Crystal record: Ca2ZrBiO6 (P21/c)

Ca2ZrBiO6 was built from Sr2ZrBiO6 (P21/c) by replacing Sr by Ca.

How was it computed?
PBEsol: plane-wave DFT (VASP), gave the structure
SevenNet-l3i5: machine-learned potential, relaxed for itself

Computing times, on virtual CPUs of a shared AMD EPYC server
Method | k-points | One run
PBEsol (VASP) | 7×5×4 | 3.6 min on 8 CPUs
r2SCAN (VASP) | 7×5×4 | 4.3 min on 16 CPUs
SevenNet-l3i5 | n/a | 1.5 s on 1 CPU
One run is the wall time to compute the 20-atom cell from scratch, at fixed geometry with those k-points, plus any analysis of its bands, orbitals and charges, which differs between methods.

A machine-learned potential finds that this structure, once disturbed, distorts and gains at least 12 meV per atom. The density of states is a broadened average over interpolated bands, and can be 20% or more from the value at the Fermi level itself.

What does the calculation predict?
Formation energy (eV/atom): PBEsol gives −2.642, SevenNet-l3i5 gives −2.517
Volume per atom (Å³): PBEsol gives 13.53, SevenNet-l3i5 gives 14.08
Bulk modulus (GPa): SevenNet-l3i5 gives 130
Density of states within 0.4 eV of E_F (states/eV per atom): PBEsol gives 0.21

It has no band gap in PBEsol, and the states at the Fermi level are mainly O p and Bi s.

What is known of its stability?
At 0 K, SevenNet-l3i5 finds it unstable, with imaginary vibration at the zone centre (down to 27i cm⁻¹).

Where are the atoms?
The crystal is monoclinic (P21/c). Its primitive cell in POSCAR format:
Ca2ZrBiO6
1.0
0 5.6439 0.0046
5.8853 0 0
0 -5.641 -8.1529
O Ca Zr Bi
12 4 2 2
Direct
0.1361 0.556 0.7595
0.8639 0.444 0.2405
0.8639 0.056 0.7405
0.1361 0.944 0.2595
0.2622 0.1868 0.5617
0.7378 0.8132 0.4383
0.7378 0.6868 0.9383
0.2622 0.3132 0.0617
0.3869 0.7048 0.5689
0.6131 0.2952 0.4311
0.6131 0.2048 0.9311
0.3869 0.7952 0.0689
0.264 0.5568 0.2478
0.736 0.4432 0.7522
0.736 0.0568 0.2522
0.264 0.9432 0.7478
0.5 0.5 0
0.5 0 0.5
0 0.5 0.5
0 0 0